Relaxed structures: ScGe2

A uniaxial stress strained ScGe2 along [001]. Positive strain is tensile. The atoms and the rest of the lattice relaxed, so that the only stress is the imposed one.

ScGe2 (Cmcm), +1.2% uniaxial strain along [001], relaxed in r2SCAN (our DFT code):
{"group": "Cmcm", "cell": {"a": 3.86, "b": 14.978, "c": 3.834}, "sites": [["Ge", "4c", 0, 0.2516, 0.25], ["Ge", "4c", 0, 0.4439, 0.75], ["Sc", "4c", 0, 0.1027, 0.75]]}

ScGe2 (Cmcm), +1.2% uniaxial strain along [001], relaxed in PBEsol (our DFT code):
{"group": "Cmcm", "cell": {"a": 3.844, "b": 14.587, "c": 3.825}, "sites": [["Ge", "4c", 0, 0.251, 0.75], ["Ge", "4c", 0, 0.4407, 0.25], ["Sc", "4c", 0, 0.1007, 0.25]]}

ScGe2 (Cmcm), +1.2% uniaxial strain along [001], relaxed in LDA (CP2K):
{"group": "Cmcm", "cell": {"a": 3.804, "b": 14.457, "c": 3.785}, "sites": [["Ge", "4c", 0, 0.2509, 0.75], ["Ge", "4c", 0, 0.4412, 0.25], ["Sc", "4c", 0, 0.1009, 0.25]]}

ScGe2 (Cmcm), +2.4% uniaxial strain along [001], relaxed in r2SCAN (our DFT code):
{"group": "Cmcm", "cell": {"a": 3.847, "b": 14.94, "c": 3.879}, "sites": [["Ge", "4c", 0, 0.2513, 0.25], ["Ge", "4c", 0, 0.4439, 0.75], ["Sc", "4c", 0, 0.1027, 0.75]]}

ScGe2 (Cmcm), +2.4% uniaxial strain along [001], relaxed in PBEsol (our DFT code):
{"group": "Cmcm", "cell": {"a": 3.828, "b": 14.562, "c": 3.87}, "sites": [["Ge", "4c", 0, 0.2506, 0.75], ["Ge", "4c", 0, 0.4406, 0.25], ["Sc", "4c", 0, 0.1007, 0.25]]}

ScGe2 (Cmcm), +2.4% uniaxial strain along [001], relaxed in LDA (CP2K):
{"group": "Cmcm", "cell": {"a": 3.789, "b": 14.433, "c": 3.83}, "sites": [["Ge", "4c", 0, 0.2506, 0.75], ["Ge", "4c", 0, 0.4411, 0.25], ["Sc", "4c", 0, 0.1009, 0.25]]}

ScGe2 (Cmcm), +3.6% uniaxial strain along [001], relaxed in r2SCAN (our DFT code):
{"group": "Cmcm", "cell": {"a": 3.834, "b": 14.908, "c": 3.925}, "sites": [["Ge", "4c", 0, 0.251, 0.75], ["Ge", "4c", 0, 0.4438, 0.25], ["Sc", "4c", 0, 0.1026, 0.25]]}

ScGe2 (Cmcm), +3.6% uniaxial strain along [001], relaxed in PBEsol (our DFT code):
{"group": "Cmcm", "cell": {"a": 3.812, "b": 14.541, "c": 3.916}, "sites": [["Ge", "4c", 0, 0.2502, 0.75], ["Ge", "4c", 0, 0.4405, 0.25], ["Sc", "4c", 0, 0.1006, 0.25]]}

ScGe2 (Cmcm), +3.6% uniaxial strain along [001], relaxed in HISS (our DFT code):
{"group": "Cmcm", "cell": {"a": 3.832, "b": 14.793, "c": 3.911}, "sites": [["Ge", "4c", 0, 0.2515, 0.75], ["Ge", "4c", 0, 0.4437, 0.25], ["Sc", "4c", 0, 0.1023, 0.25]]}

ScGe2 (Cmcm), +3.6% uniaxial strain along [001], relaxed in HSE06 (our DFT code):
{"group": "Cmcm", "cell": {"a": 3.847, "b": 14.772, "c": 3.932}, "sites": [["Ge", "4c", 0, 0.2513, 0.75], ["Ge", "4c", 0, 0.4425, 0.25], ["Sc", "4c", 0, 0.1017, 0.25]]}

ScGe2 (Cmcm), +3.6% uniaxial strain along [001], relaxed in LDA (CP2K):
{"group": "Cmcm", "cell": {"a": 3.774, "b": 14.411, "c": 3.875}, "sites": [["Ge", "4c", 0, 0.2503, 0.75], ["Ge", "4c", 0, 0.441, 0.25], ["Sc", "4c", 0, 0.1009, 0.25]]}

ScGe2 (Cmcm), +3.6% uniaxial strain along [001], other dimensions held, relaxed in r2SCAN (our DFT code):
{"group": "Cmcm", "cell": {"a": 3.874, "b": 15.024, "c": 3.925}, "sites": [["Ge", "4c", 0, 0.2513, 0.75], ["Ge", "4c", 0, 0.4442, 0.25], ["Sc", "4c", 0, 0.1028, 0.25]]}

ScGe2 (Cmcm), +3.6% uniaxial strain along [001], other dimensions held, relaxed in PBEsol (our DFT code):
{"group": "Cmcm", "cell": {"a": 3.86, "b": 14.617, "c": 3.916}, "sites": [["Ge", "4c", 0, 0.2506, 0.25], ["Ge", "4c", 0, 0.4407, 0.75], ["Sc", "4c", 0, 0.1006, 0.75]]}

ScGe2 (Cmcm), +3.6% uniaxial strain along [001], other dimensions held, relaxed in LDA (CP2K):
{"group": "Cmcm", "cell": {"a": 3.82, "b": 14.486, "c": 3.875}, "sites": [["Ge", "4c", 0, 0.2506, 0.75], ["Ge", "4c", 0, 0.4411, 0.25], ["Sc", "4c", 0, 0.1009, 0.25]]}
